Relaxed structures: NaAg2NbTe4

In NaAg2NbTe4, a fraction x of the Nb atoms was replaced by Bi. Every composition used one cell of 16 atoms with 2 of these sites, and the atoms and the lattice relaxed.

NaAg2NbTe4 (Fmm2), relaxed in PBEsol (GPAW):
{"group": "Fmm2", "cell": {"a": 9.446, "b": 9.459, "c": 11.764}, "sites": [["Ag", "8b", 0.25, 0.25, 0.2501], ["Na", "4a", 0, 0, 0.0005], ["Nb", "4a", 0, 0, 0.4998], ["Te", "8c", 0, 0.2216, 0.6313], ["Te", "8d", 0.2221, 0, 0.3685]]}

NaAg2BiTe4 (Fmm2), relaxed in PBEsol (GPAW):
{"group": "Fmm2", "cell": {"a": 9.671, "b": 9.676, "c": 11.963}, "sites": [["Ag", "8b", 0.25, 0.25, 0.25], ["Bi", "4a", 0, 0, 0.5], ["Na", "4a", 0, 0, 0], ["Te", "8c", 0, 0.2377, 0.6454], ["Te", "8d", 0.2377, 0, 0.3546]]}
